Relaxed structures from a DFT study of Cu on Zr's site in ZrO2 (P42/nmc)

They can include metastable forms and reference structures, such as a clean host or a free molecule. Learned potentials proposed many of the starting structures, and made any amorphous part.

A periodic cell (CuO96Zr47, charge +2, atomic moments summing to 0.9 μB), relaxed in r2SCAN:
144
Lattice="0 -7.2017 10.4544 7.2017 -10.8025 0 7.2017 10.8025 0" pbc="T T T"
O 4.504 -2.723 0.246
O 8.066 -2.691 0.194
O 11.694 0.888 0.235
O 4.496 -6.298 0.259
O 8.102 -6.308 0.253
O 11.692 -2.698 0.276
O 0.881 0.915 0.296
O 4.509 0.91 0.293
O 8.057 0.908 0.275
O 4.449 4.52 0.256
O 8.103 4.492 0.259
O 8.083 8.082 0.27
Zr 8.125 -8.068 1.327
Zr 4.481 -4.505 1.301
Zr 8.055 -4.494 1.286
Zr 11.739 -4.481 1.326
Zr 0.805 -0.914 1.307
Zr 4.58 -0.925 1.284
Zr 8.074 -0.896 1.273
Zr 11.658 -0.914 1.282
Zr 4.466 2.739 1.319
Zr 8.065 2.686 1.316
Zr 11.683 2.7 1.291
Zr 8.124 6.285 1.306
O 6.255 -4.453 2.336
O 2.706 -0.873 2.285
O 9.869 -0.902 2.327
O 9.88 2.718 2.333
O 6.312 -8.18 2.378
O 9.903 -7.896 2.375
O 2.703 -4.58 2.365
O 9.885 -4.569 2.355
O 6.317 -0.915 2.363
O 13.428 -0.927 2.39
O 6.25 2.648 2.379
O 6.35 6.412 2.371
O 8.107 -2.738 2.834
O 11.648 0.903 2.841
O 4.568 4.583 2.838
O 8.109 -10.003 2.891
O 4.533 -6.368 2.89
O 8.034 -6.258 2.866
O 4.464 -2.667 2.872
O 11.677 -2.726 2.893
O 0.953 -2.632 2.892
O 4.459 0.83 2.905
O 8.075 0.916 2.894
O 8.076 4.478 2.874
Cu 2.685 0.609 3.318
Zr 9.912 -6.142 3.814
Zr 6.219 -9.919 3.85
Zr 6.299 -6.38 3.943
Zr 2.702 -6.317 3.905
Zr 6.294 -2.756 3.918
Zr 13.521 -2.717 3.944
Zr 9.873 -2.636 3.882
Zr 9.845 0.894 3.901
Zr 6.311 4.452 3.904
Zr 2.714 -2.713 3.976
Zr 6.249 0.883 3.983
O 9.724 -8.956 4.69
O 6.414 -4.591 4.944
O 10.019 -4.386 4.949
O 6.347 -0.937 4.949
O 6.685 -11.557 4.976
O 13.353 -4.621 4.967
O 2.786 -4.531 4.984
O 9.917 -0.893 4.969
O 6.327 2.733 5.022
O 9.936 2.67 4.963
O 6.501 -8.195 5.051
O 2.666 -1.058 5.123
O 11.417 -6.477 5.439
O 4.582 -9.938 5.458
O 8.78 -9.471 5.466
O 4.579 -6.371 5.511
O 8.367 -6.356 5.475
O 0.794 -2.858 5.49
O 4.63 -2.757 5.492
O 8.1 -2.71 5.47
O 11.915 -2.618 5.509
O 8.095 0.893 5.5
O 8.162 4.481 5.484
O 4.699 0.891 5.596
Zr 4.448 -8.163 6.53
Zr 8.105 -4.482 6.513
Zr 11.7 -4.536 6.485
Zr 4.466 -0.932 6.496
Zr 8.055 -0.915 6.537
Zr 8.113 2.673 6.537
Zr 8.149 -11.903 6.571
Zr 11.809 -8.148 6.626
Zr 0.905 -4.595 6.581
Zr 4.485 -4.543 6.569
Zr 11.67 -0.9 6.592
Zr 7.978 -7.913 6.775
O 9.916 -8.047 7.496
O 6.287 -11.733 7.591
O 2.7 -8.122 7.581
O 9.892 -4.568 7.553
O 2.675 -4.474 7.6
O 6.314 -4.539 7.568
O 13.514 -4.483 7.586
O 6.278 -0.909 7.597
O 9.878 -0.934 7.579
O 6.359 2.7 7.647
O 9.929 -11.666 7.656
O 6.178 -8.041 7.681
O 8.049 -9.857 7.962
O 8.117 -13.439 8.088
O 4.476 -9.938 8.094
O 0.905 -6.298 8.124
O 8.062 -6.323 8.148
O 11.76 -6.286 8.076
O 4.446 -6.228 8.14
O 4.492 -2.739 8.101
O 8.09 -2.735 8.083
O 11.667 -2.749 8.096
O 8.094 0.873 8.11
O 4.495 0.967 8.164
Zr 6.27 -13.513 9.125
Zr 6.282 -9.933 9.137
Zr 9.866 -9.917 9.117
Zr 9.956 -6.291 9.115
Zr 6.289 -2.693 9.129
Zr 2.675 -9.908 9.163
Zr 2.682 -6.303 9.193
Zr 6.22 -6.268 9.207
Zr 13.521 -6.286 9.191
Zr 2.724 -2.681 9.193
Zr 9.877 -2.708 9.152
Zr 6.301 0.881 9.174
O 9.88 -8.098 10.144
O 6.281 -15.291 10.208
O 6.312 -11.717 10.184
O 9.869 -11.672 10.218
O 2.686 -8.115 10.181
O 6.266 -8.11 10.216
O 13.517 -8.104 10.233
O 2.69 -4.508 10.227
O 6.269 -4.464 10.212
O 9.912 -4.514 10.179
O 6.271 -0.921 10.216
O 9.888 -0.907 10.194

A periodic cell (CuO96Zr47, charge +5), relaxed in r2SCAN:
144
Lattice="0 -7.2017 10.4544 7.2017 -10.8025 0 7.2017 10.8025 0" pbc="T T T"
O 8.079 -6.324 0.248
O 4.469 -2.7 0.238
O 11.673 -2.723 0.247
O 4.46 0.836 0.234
O 0.825 0.902 0.213
O 8.023 8.056 0.216
O 4.487 -6.324 0.265
O 8.077 -2.722 0.27
O 8.091 0.876 0.263
O 11.644 0.884 0.257
O 4.464 4.486 0.254
O 8.056 4.479 0.267
O 2.632 -0.944 0.984
Zr 8.065 -8.103 1.294
Zr 4.534 -4.511 1.326
Zr 8.067 -4.529 1.307
Zr 11.723 -4.523 1.298
Zr 0.566 -0.93 1.278
Zr 8.112 -0.928 1.289
Zr 11.598 -0.923 1.256
Zr 4.537 2.683 1.299
Zr 8.114 2.678 1.312
Zr 11.69 2.679 1.311
Zr 8.066 6.282 1.316
Zr 4.669 -0.956 1.444
O 6.309 -8.157 2.402
O 6.321 -4.619 2.382
O 9.89 -4.573 2.362
O 2.681 -4.468 2.393
O 9.875 -0.904 2.382
O 6.329 2.718 2.399
O 9.891 2.711 2.369
O 6.295 6.305 2.396
O 9.865 -8.194 2.45
O 6.393 -0.912 2.535
O 13.319 -0.918 2.465
O 8.11 -10.108 2.807
O 4.589 -2.826 2.817
O 0.873 -2.62 2.828
O 4.559 0.974 2.784
O 8.114 -6.36 2.87
O 4.504 -6.339 2.887
O 8.089 -2.765 2.895
O 11.668 -2.765 2.884
O 8.117 0.935 2.867
O 11.671 0.947 2.873
O 4.492 4.464 2.863
O 8.094 4.512 2.887
Cu 2.745 0.829 2.985
O 3.076 -0.914 3.311
Zr 2.7 -2.865 3.85
Zr 6.257 -9.912 3.872
Zr 2.696 -6.371 3.899
Zr 6.304 -6.348 3.921
Zr 9.898 -6.098 3.865
Zr 13.47 -2.69 3.926
Zr 9.887 -2.634 3.899
Zr 6.371 0.924 3.898
Zr 9.904 0.911 3.933
Zr 6.303 4.463 3.925
Zr 6.316 -2.682 3.99
O 9.891 -9.351 5.036
O 2.712 -4.652 5.022
O 6.33 -4.538 4.988
O 13.509 -4.508 4.985
O 9.885 -4.372 4.987
O 9.883 -0.894 5.006
O 9.908 2.689 5.011
O 6.513 -11.613 5.063
O 6.503 -8.224 5.066
O 6.092 -0.775 5.093
O 6.09 2.619 5.058
O 4.521 -9.92 5.457
O 4.63 -6.385 5.493
O 8.332 -6.383 5.49
O 11.466 -6.362 5.485
O 1.137 -2.655 5.467
O 4.348 -2.679 5.466
O 7.965 -2.641 5.513
O 11.809 -2.648 5.488
O 8.07 0.911 5.457
O 7.989 4.427 5.485
O 8.678 -9.854 5.647
O 3.904 0.963 5.647
Zr 4.5 -4.556 6.522
Zr 0.9 -4.543 6.513
Zr 8.086 -4.491 6.549
Zr 11.687 -4.484 6.544
Zr 4.463 -8.144 6.56
Zr 8.103 -0.866 6.556
Zr 11.682 -0.886 6.554
Zr 8.137 2.681 6.575
Zr 7.998 -11.811 6.686
Zr 7.984 -8.022 6.719
Zr 11.796 -8.013 6.713
Zr 4.582 -1.006 6.681
O 9.89 -11.712 7.49
O 9.886 -8.093 7.548
O 2.704 -8.095 7.604
O 9.89 -4.605 7.588
O 6.288 -4.478 7.594
O 13.495 -4.516 7.588
O 2.699 -4.441 7.612
O 9.893 -0.917 7.609
O 6.224 -11.755 7.675
O 6.205 -8.093 7.728
O 6.354 -0.937 7.687
O 6.376 2.724 7.691
O 8.057 -13.468 8.094
O 4.478 -9.948 8.084
O 8.015 -9.924 8.103
O 8.03 -6.342 8.119
O 11.727 -6.344 8.112
O 0.924 -6.228 8.062
O 4.475 -6.225 8.076
O 8.127 -2.772 8.105
O 11.652 -2.78 8.092
O 4.514 -2.648 8.098
O 4.549 0.887 8.088
O 8.107 0.866 8.072
Zr 2.697 -10.069 9.122
Zr 9.89 -9.922 9.105
Zr 9.884 -6.307 9.141
Zr 2.707 -6.162 9.113
Zr 6.234 -13.521 9.178
Zr 6.237 -9.918 9.224
Zr 6.219 -6.329 9.219
Zr 13.557 -6.271 9.159
Zr 9.889 -2.761 9.179
Zr 2.691 -2.694 9.154
Zr 6.329 -2.74 9.176
Zr 6.332 0.844 9.193
O 2.583 -8.119 9.979
O 9.873 -11.7 10.149
O 6.26 -15.309 10.232
O 6.265 -11.719 10.249
O 9.866 -8.137 10.179
O 6.245 -4.532 10.242
O 9.874 -4.529 10.217
O 9.874 -0.961 10.235
O 6.259 -0.938 10.245
O 6.282 -8.123 10.35
O 13.445 -8.111 10.264
O 2.688 -4.479 10.254

A periodic cell (CuO96Zr47, charge +4, atomic moments summing to 0.8 μB), relaxed in r2SCAN:
144
Lattice="0 -7.2017 10.4544 7.2017 -10.8025 0 7.2017 10.8025 0" pbc="T T T"
O 8.112 -2.671 0.146
O 4.479 0.941 0.088
O 4.497 -6.275 0.241
O 8.081 -6.191 0.169
O 11.712 -2.692 0.238
O 4.5 -2.643 0.162
O 8.147 0.906 0.224
O 4.478 4.46 0.239
O 8.142 4.508 0.242
O 8.059 8.044 0.178
O 11.75 0.908 0.253
O 7.943 -9.854 0.466
O 2.693 -0.859 1.133
Zr 8.114 -7.934 1.224
Zr 4.493 -4.467 1.222
Zr 0.628 -0.965 1.207
Zr 8.177 -0.893 1.227
Zr 11.733 -4.539 1.306
Zr 8.078 -4.426 1.319
Zr 11.653 -0.885 1.295
Zr 4.786 -0.811 1.284
Zr 4.439 2.65 1.313
Zr 8.091 2.702 1.297
Zr 11.736 2.713 1.309
Zr 8.139 6.273 1.284
O 9.868 -7.883 2.292
O 9.908 -4.522 2.327
O 6.215 -4.297 2.319
O 6.268 2.756 2.331
O 9.9 2.765 2.33
O 6.385 6.45 2.342
O 6.403 -8.276 2.392
O 2.736 -4.46 2.364
O 6.474 -0.938 2.399
O 9.884 -0.869 2.362
O 13.424 -0.767 2.411
O 4.552 0.817 2.672
O 4.58 -6.358 2.833
O 8.014 -6.196 2.793
O 8.143 -2.745 2.83
O 1.004 -2.454 2.817
O 4.391 -2.373 2.836
O 8.075 0.993 2.848
O 11.724 -2.67 2.853
O 11.616 0.961 2.857
O 8.11 4.527 2.87
O 4.546 4.612 2.873
O 8.37 -10.103 3.496
Zr 9.894 -6.277 3.844
Zr 6.217 0.926 3.822
Zr 6.157 -9.875 3.924
Zr 2.749 -6.39 3.874
Zr 6.318 -6.305 3.949
Zr 2.715 -2.828 3.945
Zr 9.925 -2.671 3.862
Zr 13.546 -2.717 3.909
Zr 6.282 -2.645 3.88
Zr 9.826 0.897 3.915
Zr 6.319 4.452 3.913
Cu 9.858 -9.919 4.539
O 6.663 -11.623 4.941
O 9.652 -8.128 4.939
O 2.8 -4.612 4.947
O 13.464 -4.564 4.948
O 6.233 -4.473 4.913
O 2.59 -0.921 4.938
O 6.528 -8.131 5.014
O 9.978 -4.381 4.957
O 9.948 -0.904 4.982
O 6.174 -0.805 4.974
O 6.199 2.655 4.976
O 9.97 2.666 4.99
O 4.604 -6.383 5.445
O 8.165 -6.127 5.408
O 0.941 -2.903 5.398
O 4.45 -2.702 5.448
O 8.002 -2.622 5.42
O 4.64 -9.924 5.454
O 11.557 -6.323 5.473
O 11.927 -2.618 5.468
O 4.244 0.935 5.464
O 8.13 0.909 5.464
O 8.094 4.418 5.488
Zr 8.111 -12.02 6.549
Zr 4.54 -4.541 6.462
Zr 11.711 -4.482 6.476
Zr 8.135 -4.359 6.514
Zr 4.498 -0.935 6.513
Zr 8.078 -0.862 6.51
Zr 4.523 -8.119 6.552
Zr 11.721 -8.044 6.568
Zr 8.122 -7.793 6.572
Zr 0.877 -4.639 6.56
Zr 11.689 -0.903 6.566
Zr 8.112 2.655 6.571
O 8.148 -9.905 6.653
O 2.72 -4.548 7.543
O 6.336 -4.497 7.542
O 6.316 -11.725 7.591
O 9.917 -11.749 7.601
O 2.724 -8.088 7.635
O 6.309 -8.086 7.638
O 9.926 -8.052 7.616
O 9.914 -4.474 7.569
O 13.494 -4.498 7.575
O 6.296 -0.897 7.57
O 9.886 -0.847 7.579
O 6.312 2.723 7.584
O 8.114 -13.547 8.043
O 4.486 -9.92 8.046
O 4.539 -6.265 7.995
O 8.133 -9.904 8.126
O 8.128 -6.266 8.063
O 11.732 -6.275 8.088
O 4.519 -2.722 8.06
O 8.116 -2.682 8.068
O 11.677 -2.667 8.069
O 4.537 0.897 8.052
O 8.095 0.904 8.059
O 0.903 -6.278 8.167
Zr 2.785 -6.157 9.037
Zr 6.28 -13.458 9.113
Zr 2.685 -10.002 9.09
Zr 6.307 -6.25 9.107
Zr 9.95 -6.288 9.133
Zr 6.298 -2.72 9.123
Zr 9.906 -2.746 9.148
Zr 2.744 -2.634 9.139
Zr 6.317 0.84 9.13
Zr 6.198 -9.881 9.167
Zr 10.049 -9.897 9.178
Zr 13.501 -6.246 9.196
O 2.57 -8.059 10.122
O 6.275 -15.228 10.195
O 6.253 -11.666 10.18
O 9.961 -11.674 10.198
O 6.314 -8.057 10.233
O 9.963 -8.091 10.21
O 13.494 -8.132 10.188
O 2.611 -4.476 10.161
O 6.359 -4.498 10.171
O 9.957 -4.507 10.193
O 6.263 -0.942 10.184
O 9.92 -0.909 10.186

A periodic cell (CuO96Zr47, charge +6, atomic moments summing to 0.9 μB), relaxed in r2SCAN:
144
Lattice="0 -7.2017 10.4544 7.2017 -10.8025 0 7.2017 10.8025 0" pbc="T T T"
O 8.086 -6.218 0.207
O 4.506 -2.687 0.205
O 8.11 -2.676 0.166
O 11.671 -2.685 0.243
O 4.47 0.915 0.2
O 8.09 0.905 0.24
O 4.456 4.481 0.237
O 8.049 8.02 0.179
O 4.514 -6.313 0.278
O 11.758 0.9 0.288
O 8.092 4.492 0.266
O 8.011 -9.904 0.465
Zr 8.084 -7.981 1.241
Zr 0.612 -1.006 1.232
O 2.675 -0.935 1.19
Zr 4.497 -4.51 1.27
Zr 11.687 -4.518 1.286
Zr 8.053 -4.449 1.303
Zr 4.751 -0.879 1.285
Zr 8.16 -0.894 1.259
Zr 11.639 -0.892 1.323
Zr 4.499 2.71 1.277
Zr 8.089 2.693 1.324
Zr 8.06 6.265 1.321
Zr 11.743 2.68 1.36
O 9.879 -4.497 2.329
O 6.416 -8.379 2.412
O 9.879 -8.284 2.431
O 2.711 -4.518 2.405
O 6.245 -4.41 2.375
O 6.422 -0.873 2.422
O 9.875 -0.895 2.393
O 6.252 2.667 2.367
O 9.892 2.732 2.371
O 6.282 6.31 2.379
O 13.424 -0.773 2.46
O 8.057 -6.3 2.813
O 8.091 -2.717 2.843
O 0.9 -2.639 2.79
O 4.394 -2.469 2.842
O 4.566 -6.404 2.879
O 11.703 -2.678 2.865
O 4.482 0.725 2.857
O 11.602 0.937 2.899
O 8.098 0.961 2.869
O 4.445 4.477 2.863
O 8.073 4.483 2.906
O 8.425 -10.723 3.507
Zr 2.711 -6.429 3.892
Zr 9.856 -6.175 3.914
Zr 2.669 -2.965 3.903
Zr 9.889 -2.656 3.894
Zr 13.477 -2.74 3.938
Zr 6.277 -2.638 3.875
Zr 6.323 0.903 3.92
Cu 3.291 1.586 3.928
Zr 6.257 4.461 3.938
Zr 6.101 -9.91 3.987
Zr 6.302 -6.261 3.998
Zr 9.827 0.906 3.957
O 1.878 -0.667 4.407
O 6.075 -4.382 4.95
O 6.547 -8.16 5.003
O 9.627 -8.018 4.976
O 2.762 -4.674 4.993
O 13.468 -4.532 4.989
O 9.911 -4.414 4.979
O 6.158 -0.868 5.022
O 9.909 -0.887 5.008
O 6.15 2.658 4.991
O 6.406 -11.703 5.064
O 9.909 2.673 5.054
O 8.024 -6.084 5.438
O 0.995 -2.844 5.412
O 8.023 -2.64 5.444
O 4.182 0.93 5.434
O 4.579 -9.89 5.483
O 4.628 -6.376 5.509
O 11.597 -6.302 5.499
O 11.769 -2.678 5.482
O 4.133 -2.569 5.463
O 8.047 0.906 5.47
O 8.019 4.426 5.524
Zr 4.482 -4.482 6.505
Zr 11.699 -4.489 6.537
Zr 8.108 -0.878 6.54
Zr 7.993 -11.996 6.605
Zr 4.479 -8.095 6.612
Zr 11.693 -8.058 6.596
Zr 8.078 -7.792 6.58
Zr 0.853 -4.622 6.578
Zr 8.11 -4.351 6.583
Zr 4.555 -0.883 6.581
Zr 11.702 -0.917 6.556
Zr 8.1 2.676 6.611
O 8.064 -9.897 6.654
O 9.868 -11.785 7.423
O 9.881 -8.085 7.649
O 2.673 -4.495 7.609
O 6.299 -4.475 7.578
O 9.895 -4.501 7.607
O 13.476 -4.524 7.618
O 6.325 -0.889 7.622
O 9.891 -0.871 7.608
O 6.287 2.694 7.615
O 6.252 -11.728 7.68
O 2.7 -8.076 7.693
O 6.277 -8.058 7.668
O 4.51 0.868 8.047
O 8.052 -13.531 8.077
O 4.466 -9.913 8.074
O 8.09 -9.944 8.126
O 8.095 -6.263 8.083
O 11.702 -6.314 8.126
O 4.481 -6.218 8.071
O 4.522 -2.683 8.058
O 8.113 -2.684 8.099
O 11.669 -2.704 8.101
O 8.1 0.901 8.069
O 0.886 -6.286 8.181
Zr 2.674 -10.036 9.117
Zr 6.271 -6.264 9.14
Zr 2.727 -6.162 9.128
Zr 2.709 -2.649 9.098
Zr 6.318 0.839 9.137
Zr 6.246 -13.479 9.179
Zr 6.173 -9.904 9.193
Zr 10.006 -9.842 9.185
Zr 9.909 -6.275 9.156
Zr 13.478 -6.274 9.215
Zr 9.903 -2.751 9.187
Zr 6.299 -2.717 9.153
O 9.943 -11.675 10.116
O 6.325 -15.263 10.25
O 6.257 -11.682 10.245
O 2.613 -8.103 10.171
O 9.934 -8.071 10.25
O 13.482 -8.147 10.224
O 6.28 -4.492 10.215
O 9.925 -4.515 10.239
O 2.628 -4.447 10.239
O 6.239 -0.932 10.219
O 9.926 -0.936 10.231
O 6.286 -8.084 10.252

A periodic cell (CuO40Zr19, charge -2, atomic moments summing to 1 μB), relaxed in r2SCAN:
60
Lattice="3.6008 7.2017 -5.2272 3.6008 7.2017 5.2272 7.2017 -3.6008 -5.2272" pbc="T T T"
O 9.909 2.726 -8.131
O 8.111 4.523 -7.561
Zr 6.34 4.492 -6.528
Zr 9.953 4.518 -6.515
O 6.329 2.72 -5.531
O 9.809 2.665 -5.546
O 9.847 6.36 -5.524
O 13.513 9.855 -5.516
O 6.284 6.266 -5.443
O 11.75 8.065 -4.964
O 8.054 0.884 -4.944
O 4.439 4.452 -4.934
O 8.102 4.519 -4.917
O 8.038 8.115 -4.934
Zr 4.498 2.622 -3.962
Zr 11.712 6.254 -3.956
Zr 8.068 -0.933 -3.926
Zr 8.1 2.679 -3.931
Zr 4.51 6.255 -3.897
Zr 8.103 6.315 -3.889
Zr 8.109 9.9 -3.895
Zr 11.723 9.861 -3.929
O 6.293 10.162 -3.019
O 6.279 -0.866 -2.9
O 2.698 2.728 -2.944
O 6.282 2.695 -2.916
O 9.898 2.728 -2.911
O 9.903 6.338 -2.906
O 9.925 9.941 -2.911
O 6.3 6.329 -2.832
O 11.697 8.133 -2.351
O 4.465 0.937 -2.316
O 8.078 0.949 -2.32
O 4.506 4.548 -2.313
O 8.084 4.527 -2.312
O 4.493 8.186 -2.328
O 8.112 8.181 -2.332
O 8.139 11.732 -2.31
Cu 6.299 8.079 -1.62
Zr 2.683 0.864 -1.263
Zr 6.285 0.937 -1.344
Zr 9.891 4.419 -1.316
Zr 2.679 4.489 -1.322
Zr 9.868 8.059 -1.29
Zr 6.304 11.549 -1.298
Zr 6.287 4.601 -1.243
O 6.294 9.721 -0.362
O 2.655 2.692 -0.332
O 6.304 2.713 -0.277
O 9.986 6.22 -0.319
O 6.302 6.294 -0.132
O 0.936 0.848 0.298
O 4.47 4.501 0.277
O 8.138 4.477 0.281
O 8.383 8.044 0.36
O 4.212 8.072 0.372
Zr 4.534 6.296 1.313
Zr 8.054 6.28 1.303
O 6.304 6.332 2.421
O 4.513 8.117 2.911

A periodic cell (CuO40Zr19, charge +7, net moment 2 μB), relaxed in HSE06:
60
Lattice="3.6008 7.2017 -5.2272 3.6008 7.2017 5.2272 7.2017 -3.6008 -5.2272" pbc="T T T"
O 9.917 2.881 -7.96
O 10.026 6.028 -7.887
O 7.989 4.481 -7.653
Zr 6.181 4.351 -6.598
Zr 9.623 4.441 -6.473
O 6.147 6.291 -5.571
O 6.261 2.672 -5.404
O 13.364 9.954 -5.387
O 10.099 2.752 -5.336
O 10.085 6.155 -5.259
O 8.196 0.959 -5.082
O 8.099 4.476 -5.068
O 8.136 7.958 -5.104
O 11.711 8.152 -5.048
Zr 4.225 6.203 -4.083
O 6.31 6.268 -4.145
Zr 8.134 -0.816 -3.992
Zr 8.09 9.745 -3.963
Zr 4.548 2.692 -3.939
Zr 8.099 2.688 -3.914
Zr 8.431 6.234 -3.865
Zr 11.635 9.975 -3.896
Zr 11.84 6.552 -3.803
O 6.327 2.717 -2.789
O 6.292 9.671 -2.758
O 9.86 9.872 -2.797
O 2.83 2.706 -2.717
O 9.769 2.671 -2.705
O 10.076 6.33 -2.615
O 4.641 0.804 -2.459
O 8.057 0.797 -2.474
O 4.593 4.67 -2.45
O 8.025 4.722 -2.391
O 8.16 7.983 -2.445
O 11.82 8.201 -2.437
O 7.978 11.591 -2.414
O 5.079 7.398 -1.619
Zr 2.923 0.991 -1.339
Zr 6.29 4.191 -1.323
Zr 2.831 4.561 -1.269
Zr 10.002 8.098 -1.302
Cu 7.03 8.812 -1.305
Zr 6.161 11.732 -1.275
Zr 6.4 0.72 -1.241
Zr 9.762 4.636 -1.136
O 5.65 6.716 -0.823
O 6.308 2.55 -0.176
O 2.772 2.702 -0.152
O 6.097 9.857 -0.193
O 9.863 6.416 -0.028
O 7.93 8.129 0.141
O 7.945 11.621 0.136
O 4.653 4.444 0.174
O 7.908 4.626 0.181
O 0.741 0.932 0.416
Zr 4.359 6.001 1.516
Zr 8.209 6.279 1.474
O 4.471 8.08 1.649
O 6.282 6.241 2.278
O 4.513 8.005 3.084

A periodic cell (CuO40Zr19, charge +6, net moment 1 μB), relaxed in HSE06:
60
Lattice="3.6008 7.2017 -5.2272 3.6008 7.2017 5.2272 7.2017 -3.6008 -5.2272" pbc="T T T"
O 9.863 2.831 -7.96
O 10.049 6.039 -7.903
O 8.025 4.49 -7.637
Zr 6.207 4.364 -6.609
Zr 9.713 4.426 -6.474
O 6.185 6.29 -5.578
O 6.262 2.688 -5.421
O 13.39 9.97 -5.37
O 10.024 2.702 -5.318
O 10.112 6.179 -5.272
O 8.165 0.939 -5.065
O 4.366 4.461 -5.085
O 8.153 4.478 -5.064
O 8.161 7.977 -5.101
O 11.726 8.178 -5.041
O 6.332 6.261 -4.152
Zr 8.141 -0.821 -3.973
Zr 4.249 6.235 -4.004
Zr 8.079 9.748 -3.956
Zr 4.56 2.732 -3.936
Zr 8.134 2.691 -3.915
Zr 8.449 6.233 -3.882
Zr 11.634 9.993 -3.903
Zr 4.626 -0.909 -3.756
Zr 11.839 6.561 -3.811
O 6.344 2.759 -2.805
O 6.297 9.674 -2.751
O 9.859 9.873 -2.81
O 2.821 2.681 -2.726
O 9.812 2.693 -2.709
O 10.071 6.333 -2.625
O 4.669 0.82 -2.458
O 8.087 0.826 -2.455
O 4.549 4.598 -2.471
O 8.039 4.731 -2.383
O 8.143 7.964 -2.437
O 11.797 8.172 -2.421
O 8.007 11.622 -2.434
O 4.84 7.278 -1.668
Zr 2.945 0.986 -1.357
Zr 6.269 4.28 -1.329
Zr 2.799 4.532 -1.264
Zr 9.973 8.09 -1.293
Cu 6.965 8.745 -1.294
Zr 6.213 11.763 -1.269
Zr 6.422 0.771 -1.239
Zr 9.765 4.622 -1.147
O 5.481 6.562 -0.782
O 6.326 2.597 -0.205
O 2.747 2.674 -0.157
O 6.118 9.882 -0.187
O 9.857 6.402 -0.042
O 7.935 8.128 0.148
O 4.603 4.393 0.175
O 7.912 4.638 0.196
O 0.744 0.932 0.446
Zr 4.402 6.024 1.438
O 4.472 8.093 1.662
O 6.305 6.263 2.278
O 4.52 8.025 3.095

A periodic cell (CuO40Zr19, charge +5), relaxed in HSE06:
60
Lattice="3.6008 7.2017 -5.2272 3.6008 7.2017 5.2272 7.2017 -3.6008 -5.2272" pbc="T T T"
O 9.744 2.768 -7.942
O 9.969 6.213 -7.855
O 8.049 4.596 -7.654
Zr 6.272 4.291 -6.536
Zr 9.813 4.481 -6.544
Zr 9.952 7.932 -6.354
O 5.994 6.273 -5.823
O 13.406 10.059 -5.369
O 6.178 2.625 -5.318
O 10.109 2.831 -5.311
O 10.034 6.15 -5.188
O 8.053 4.472 -5.106
O 8.051 7.935 -5.087
O 8.225 0.963 -5.03
O 11.909 7.989 -5.017
O 6.175 6.14 -4.421
Zr 4.172 6.374 -3.965
Zr 8.165 9.891 -4.005
Zr 11.642 9.945 -3.99
Zr 8.058 -0.792 -3.869
Zr 8.137 2.754 -3.852
Zr 4.604 2.855 -3.755
Zr 8.203 6.239 -3.771
Zr 4.58 -0.89 -3.717
Zr 11.663 6.361 -3.686
O 2.754 2.68 -2.821
O 6.363 2.939 -2.754
O 6.244 9.902 -2.768
O 9.919 2.571 -2.727
O 9.982 9.911 -2.737
O 9.914 6.424 -2.584
O 8.292 4.457 -2.475
O 4.499 4.651 -2.482
O 4.54 7.912 -2.454
O 8.155 8.282 -2.542
O 8.133 11.672 -2.503
O 8.009 0.947 -2.403
O 4.694 0.958 -2.405
O 11.763 8.081 -2.369
Cu 6.359 8.105 -2.302
O 6.723 6.351 -2.105
Zr 2.818 1.056 -1.411
Zr 6.37 4.476 -1.354
Zr 6.273 11.824 -1.387
Zr 10.009 8.161 -1.327
Zr 2.796 4.641 -1.233
Zr 9.931 4.717 -1.173
O 2.97 2.819 -0.228
O 6.319 8.711 -0.188
O 6.331 2.552 -0.11
O 9.762 6.541 0.002
O 4.837 4.693 0.147
O 7.751 11.551 0.122
O 0.831 1.089 0.215
O 7.903 4.656 0.204
O 5.138 8.205 0.395
O 7.521 8.239 0.385
Zr 4.488 6.255 1.477
O 6.328 6.498 2.257
O 4.415 8.165 2.86

A periodic cell (CuO40Zr19, charge +4, net moment 1 μB), relaxed in HSE06:
60
Lattice="3.6008 7.2017 -5.2272 3.6008 7.2017 5.2272 7.2017 -3.6008 -5.2272" pbc="T T T"
O 9.844 2.818 -8.077
O 9.992 6.094 -8.014
O 8.006 4.465 -7.718
Zr 6.248 4.365 -6.648
Zr 9.735 4.479 -6.596
O 6.138 6.316 -5.576
O 6.235 2.626 -5.502
O 10.283 2.814 -5.509
O 13.453 9.884 -5.538
O 10.075 6.215 -5.346
O 8.138 7.996 -5.226
O 8.336 1.056 -5.095
O 8.138 4.466 -5.148
O 11.746 8.147 -5.109
Zr 8.111 -0.739 -4.082
Zr 4.22 6.236 -4.114
O 6.308 6.321 -4.149
Zr 4.58 2.722 -4.024
Zr 11.628 9.944 -3.985
Zr 8.098 2.74 -3.913
Zr 8.44 6.261 -3.936
Zr 11.84 6.576 -3.856
Zr 7.936 9.694 -3.936
O 9.858 2.702 -2.878
O 6.303 2.84 -2.899
O 9.828 9.905 -2.901
O 6.207 9.987 -2.943
O 2.869 2.783 -2.812
O 10.08 6.263 -2.721
O 4.682 0.856 -2.558
O 8.172 7.958 -2.648
O 8.014 0.927 -2.514
O 4.611 4.791 -2.464
O 11.737 8.169 -2.478
O 8.063 11.66 -2.474
O 8.039 4.732 -2.437
O 4.775 7.913 -1.681
Zr 2.977 0.958 -1.465
Zr 9.82 8.108 -1.495
Zr 6.227 11.625 -1.433
Zr 6.388 0.816 -1.299
Zr 6.279 4.402 -1.313
Zr 2.814 4.566 -1.313
Zr 9.82 4.596 -1.191
Cu 6.276 8.045 -0.659
O 2.655 2.613 -0.285
O 6.395 2.641 -0.3
O 6.207 6.264 -0.258
O 6.095 9.813 -0.265
O 9.83 6.497 -0.174
O 4.497 4.303 0.125
O 7.965 11.621 0.092
O 8.125 4.533 0.167
O 7.866 8.109 0.163
O 0.611 0.964 0.381
Zr 4.492 5.989 1.319
Zr 8.128 6.271 1.321
O 4.597 8.087 1.572
O 6.334 6.283 2.419
O 4.568 8.072 3.008
